Relaxed structures: Ga2AlPAs2

In Ga2AlPAs2, every P atom was replaced by N or Sb. Each began in the structure of Ga2AlPAs2, and the atoms and the lattice relaxed within its symmetry.

Ga2AlPAs2 (Cm), relaxed in LDA (GPAW):
{"group": "Cm", "cell": {"a": 13.048, "b": 3.937, "c": 5.566, "beta": 115.2}, "sites": [["Al", "2a", 0.329, 0, 0.3338], ["As", "2a", 0.0003, 0.5, 0.7495], ["As", "2a", 0.3328, 0.5, 0.0828], ["Ga", "2a", 0.0043, 0, 0.0094], ["Ga", "2a", 0.1667, 0.5, 0.6569], ["P", "2a", 0.1669, 0, 0.4176]]}

Ga2AlNAs2 (Cm), relaxed in LDA (GPAW):
{"group": "Cm", "cell": {"a": 12.306, "b": 3.709, "c": 5.171, "beta": 114.55}, "sites": [["Al", "2a", 0.3055, 0, 0.343], ["As", "2a", 0.0018, 0.5, 0.7447], ["As", "2a", 0.3309, 0.5, 0.0798], ["Ga", "2a", 0.0247, 0, 0.0564], ["Ga", "2a", 0.1679, 0.5, 0.6094], ["N", "2a", 0.1693, 0, 0.4167]]}

Ga2AlSbAs2 (Cm), relaxed in LDA (GPAW):
{"group": "Cm", "cell": {"a": 13.536, "b": 4.086, "c": 5.771, "beta": 115.13}, "sites": [["Al", "2a", 0.3422, 0, 0.3551], ["As", "2a", 0.3349, 0.5, 0.5844], ["As", "2a", 0.4982, 0, 0.2476], ["Ga", "2a", 0.166, 0.5, 0.6437], ["Ga", "2a", 0.4921, 0.5, 0.0021], ["Sb", "2a", 0.1666, 0, 0.9172]]}
